Relaxed structures: Ag2InGaSe2Te2

Biaxial strain was applied to Ag2InGaSe2Te2 in the (001) plane. Positive strain is tensile. Indices refer to the conventional cell of the ordered crystal (C2). The atoms and the rest of the lattice relaxed, so that the only stress is the imposed one.

Ag2InGaSe2Te2 (C2), relaxed in r2SCAN+rVV10:
{"group": "C2", "cell": {"a": 8.807, "b": 11.851, "c": 6.15, "beta": 134.13}, "sites": [["Ag", "2a", 0, 0.012, 0], ["Ag", "2b", 0, 0.232, 0.5], ["Ga", "2b", 0, 0.7384, 0.5], ["In", "2a", 0, 0.4995, 0], ["Se", "4c", 0.225, 0.6253, 0.4883], ["Te", "4c", 0.2357, 0.8641, 0.9853]]}

Ag2InGaSe2Te2 (C2), +1% biaxial strain in the (001) plane, relaxed in HSE06:
{"group": "C2", "cell": {"a": 8.829, "b": 12.074, "c": 6.217, "beta": 133.82}, "sites": [["Ag", "2a", 0, 0.993, 0], ["Ag", "2b", 0, 0.765, 0.5], ["Ga", "2b", 0, 0.2634, 0.5], ["In", "2a", 0, 0.5001, 0], ["Se", "4c", 0.2224, 0.3742, 0.9586], ["Te", "4c", 0.2371, 0.1348, 0.4936]]}

Ag2InGaSe2Te2 (C2), +1% biaxial strain in the (001) plane, relaxed in PBEsol:
{"group": "C2", "cell": {"a": 8.669, "b": 12.078, "c": 6.12, "beta": 134.02}, "sites": [["Ag", "2a", 0, 0.9919, 0], ["Ag", "2b", 0, 0.767, 0.5], ["Ga", "2b", 0, 0.2626, 0.5], ["In", "2a", 0, 0.5005, 0], ["Se", "4c", 0.2322, 0.3738, 0.9689], ["Te", "4c", 0.2367, 0.1349, 0.4841]]}

Ag2InGaSe2Te2 (C2), +1% biaxial strain in the (001) plane, relaxed in r2SCAN:
{"group": "C2", "cell": {"a": 8.801, "b": 12.049, "c": 6.196, "beta": 133.78}, "sites": [["Ag", "2a", 0, 0.9915, 0], ["Ag", "2b", 0, 0.7674, 0.5], ["Ga", "2b", 0, 0.2627, 0.5], ["In", "2a", 0, 0.5004, 0], ["Se", "4c", 0.2241, 0.3738, 0.9597], ["Te", "4c", 0.2368, 0.1349, 0.4899]]}

Ag2InGaSe2Te2 (C2), +1% biaxial strain in the (001) plane, relaxed in r2SCAN+rVV10:
{"group": "C2", "cell": {"a": 8.747, "b": 11.969, "c": 6.15, "beta": 133.71}, "sites": [["Ag", "2a", 0, 0.9904, 0], ["Ag", "2b", 0, 0.7694, 0.5], ["Ga", "2b", 0, 0.262, 0.5], ["In", "2a", 0, 0.5009, 0], ["Se", "4c", 0.2247, 0.3736, 0.9604], ["Te", "4c", 0.237, 0.1349, 0.4878]]}

Ag2InGaSe2Te2 (C2), +2% biaxial strain in the (001) plane, relaxed in HSE06:
{"group": "C2", "cell": {"a": 8.761, "b": 12.194, "c": 6.223, "beta": 133.28}, "sites": [["Ag", "2a", 0, 0.9948, 0], ["Ag", "2b", 0, 0.7653, 0.5], ["Ga", "2b", 0, 0.264, 0.5], ["In", "2a", 0, 0.5005, 0], ["Se", "4c", 0.2218, 0.3735, 0.9569], ["Te", "4c", 0.2379, 0.1339, 0.4951]]}

Ag2InGaSe2Te2 (C2), +2% biaxial strain in the (001) plane, relaxed in PBEsol:
{"group": "C2", "cell": {"a": 8.594, "b": 12.198, "c": 6.124, "beta": 133.47}, "sites": [["Ag", "2a", 0, 0.9939, 0], ["Ag", "2b", 0, 0.7679, 0.5], ["Ga", "2b", 0, 0.263, 0.5], ["In", "2a", 0, 0.5008, 0], ["Se", "4c", 0.2321, 0.373, 0.9679], ["Te", "4c", 0.2377, 0.134, 0.4854]]}

Ag2InGaSe2Te2 (C2), +2% biaxial strain in the (001) plane, relaxed in r2SCAN:
{"group": "C2", "cell": {"a": 8.727, "b": 12.168, "c": 6.201, "beta": 133.23}, "sites": [["Ag", "2a", 0, 0.9936, 0], ["Ag", "2b", 0, 0.7681, 0.5], ["Ga", "2b", 0, 0.2632, 0.5], ["In", "2a", 0, 0.5007, 0], ["Se", "4c", 0.2237, 0.3729, 0.9583], ["Te", "4c", 0.2378, 0.134, 0.4914]]}

Ag2InGaSe2Te2 (C2), +2% biaxial strain in the (001) plane, relaxed in r2SCAN+rVV10:
{"group": "C2", "cell": {"a": 8.666, "b": 12.087, "c": 6.153, "beta": 133.13}, "sites": [["Ag", "2a", 0, 0.9926, 0], ["Ag", "2b", 0, 0.7705, 0.5], ["Ga", "2b", 0, 0.2623, 0.5], ["In", "2a", 0, 0.5012, 0], ["Se", "4c", 0.2244, 0.3726, 0.9591], ["Te", "4c", 0.2382, 0.1339, 0.4893]]}

Ag2InGaSe2Te2 (C2), +3% biaxial strain in the (001) plane, relaxed in HSE06:
{"group": "C2", "cell": {"a": 8.698, "b": 12.313, "c": 6.23, "beta": 132.75}, "sites": [["Ag", "2a", 0, 0.9966, 0], ["Ag", "2b", 0, 0.7652, 0.5], ["Ga", "2b", 0, 0.2646, 0.5], ["In", "2a", 0, 0.5009, 0], ["Se", "4c", 0.221, 0.373, 0.955], ["Te", "4c", 0.2386, 0.1332, 0.4966]]}

Ag2InGaSe2Te2 (C2), +3% biaxial strain in the (001) plane, relaxed in PBEsol:
{"group": "C2", "cell": {"a": 8.523, "b": 12.317, "c": 6.129, "beta": 132.93}, "sites": [["Ag", "2a", 0, 0.9957, 0], ["Ag", "2b", 0, 0.7688, 0.5], ["Ga", "2b", 0, 0.2634, 0.5], ["In", "2a", 0, 0.5011, 0], ["Se", "4c", 0.2319, 0.3722, 0.9668], ["Te", "4c", 0.2387, 0.1331, 0.4866]]}

Ag2InGaSe2Te2 (C2), +3% biaxial strain in the (001) plane, relaxed in r2SCAN:
{"group": "C2", "cell": {"a": 8.657, "b": 12.288, "c": 6.206, "beta": 132.68}, "sites": [["Ag", "2a", 0, 0.9954, 0], ["Ag", "2b", 0, 0.7687, 0.5], ["Ga", "2b", 0, 0.2636, 0.5], ["In", "2a", 0, 0.501, 0], ["Se", "4c", 0.2233, 0.3722, 0.9567], ["Te", "4c", 0.2388, 0.1332, 0.4928]]}

Ag2InGaSe2Te2 (C2), +3% biaxial strain in the (001) plane, relaxed in r2SCAN+rVV10:
{"group": "C2", "cell": {"a": 8.59, "b": 12.206, "c": 6.157, "beta": 132.57}, "sites": [["Ag", "2a", 0, 0.9948, 0], ["Ag", "2b", 0, 0.7715, 0.5], ["Ga", "2b", 0, 0.2626, 0.5], ["In", "2a", 0, 0.5013, 0], ["Se", "4c", 0.2241, 0.3717, 0.9576], ["Te", "4c", 0.2395, 0.1329, 0.4909]]}

Ag2InGaSe2Te2 (C2), +3% biaxial strain in the (001) plane, other dimensions held, relaxed in HSE06:
{"group": "C2", "cell": {"a": 8.904, "b": 12.313, "c": 6.307, "beta": 133.49}, "sites": [["Ag", "2a", 0, 0.9962, 0], ["Ag", "2b", 0, 0.7608, 0.5], ["Ga", "2b", 0, 0.2652, 0.5], ["In", "2a", 0, 0.4998, 0], ["Se", "4c", 0.22, 0.3743, 0.955], ["Te", "4c", 0.2372, 0.1344, 0.498]]}

Ag2InGaSe2Te2 (C2), +3% biaxial strain in the (001) plane, other dimensions held, relaxed in PBEsol:
{"group": "C2", "cell": {"a": 8.748, "b": 12.317, "c": 6.21, "beta": 133.72}, "sites": [["Ag", "2a", 0, 0.9942, 0], ["Ag", "2b", 0, 0.7644, 0.5], ["Ga", "2b", 0, 0.2639, 0.5], ["In", "2a", 0, 0.5003, 0], ["Se", "4c", 0.2314, 0.3738, 0.9674], ["Te", "4c", 0.2368, 0.1345, 0.4869]]}

Ag2InGaSe2Te2 (C2), +3% biaxial strain in the (001) plane, other dimensions held, relaxed in r2SCAN:
{"group": "C2", "cell": {"a": 8.882, "b": 12.288, "c": 6.287, "beta": 133.47}, "sites": [["Ag", "2a", 0, 0.9943, 0], ["Ag", "2b", 0, 0.7635, 0.5], ["Ga", "2b", 0, 0.2644, 0.5], ["In", "2a", 0, 0.5002, 0], ["Se", "4c", 0.2223, 0.3739, 0.957], ["Te", "4c", 0.2369, 0.1346, 0.4937]]}

Ag2InGaSe2Te2 (C2), +3% biaxial strain in the (001) plane, other dimensions held, relaxed in r2SCAN+rVV10:
{"group": "C2", "cell": {"a": 8.832, "b": 12.206, "c": 6.242, "beta": 133.41}, "sites": [["Ag", "2a", 0, 0.9933, 0], ["Ag", "2b", 0, 0.7658, 0.5], ["Ga", "2b", 0, 0.2636, 0.5], ["In", "2a", 0, 0.5005, 0], ["Se", "4c", 0.2234, 0.3736, 0.9583], ["Te", "4c", 0.2371, 0.1345, 0.4917]]}
